Relaxed structures: KCl

Hydrostatic pressure was applied to KCl. The atoms and the lattice relaxed at each pressure.

KCl (Fm-3m), relaxed in PW91 (Quantum ESPRESSO):
{"group": "Fm-3m", "cell": {"a": 6.351}, "sites": [["Cl", "4b", 0, 0, 0.5], ["K", "4a", 0, 0, 0]]}

KCl (Fm-3m), relaxed in optB88-vdW (SIESTA):
{"group": "Fm-3m", "cell": {"a": 6.274}, "sites": [["Cl", "4b", 0, 0, 0.5], ["K", "4a", 0, 0, 0]]}

KCl (Fm-3m), at 2 GPa, relaxed in PW91 (Quantum ESPRESSO):
{"group": "Fm-3m", "cell": {"a": 6.154}, "sites": [["Cl", "4b", 0, 0, 0.5], ["K", "4a", 0, 0, 0]]}

KCl (Fm-3m), at 2 GPa, relaxed in optB88-vdW (SIESTA):
{"group": "Fm-3m", "cell": {"a": 6.107}, "sites": [["Cl", "4b", 0, 0, 0.5], ["K", "4a", 0, 0, 0]]}

KCl (Fm-3m), at 4 GPa, relaxed in PW91 (Quantum ESPRESSO):
{"group": "Fm-3m", "cell": {"a": 6.019}, "sites": [["Cl", "4b", 0, 0, 0.5], ["K", "4a", 0, 0, 0]]}

KCl (Fm-3m), at 4 GPa, relaxed in r2SCAN+rVV10 (VASP):
{"group": "Fm-3m", "cell": {"a": 5.96}, "sites": [["Cl", "4b", 0, 0, 0.5], ["K", "4a", 0, 0, 0]]}

KCl (Fm-3m), at 4 GPa, relaxed in optB88-vdW (SIESTA):
{"group": "Fm-3m", "cell": {"a": 5.986}, "sites": [["Cl", "4b", 0, 0, 0.5], ["K", "4a", 0, 0, 0]]}

KCl (Fm-3m), at 8 GPa, relaxed in r2SCAN (VASP):
{"group": "Fm-3m", "cell": {"a": 5.821}, "sites": [["Cl", "4b", 0, 0, 0.5], ["K", "4a", 0, 0, 0]]}

KCl (Fm-3m), at 8 GPa, relaxed in PW91 (Quantum ESPRESSO):
{"group": "Fm-3m", "cell": {"a": 5.832}, "sites": [["Cl", "4b", 0, 0, 0.5], ["K", "4a", 0, 0, 0]]}

KCl (Fm-3m), at 8 GPa, relaxed in optB88-vdW (SIESTA):
{"group": "Fm-3m", "cell": {"a": 5.812}, "sites": [["Cl", "4b", 0, 0, 0.5], ["K", "4a", 0, 0, 0]]}
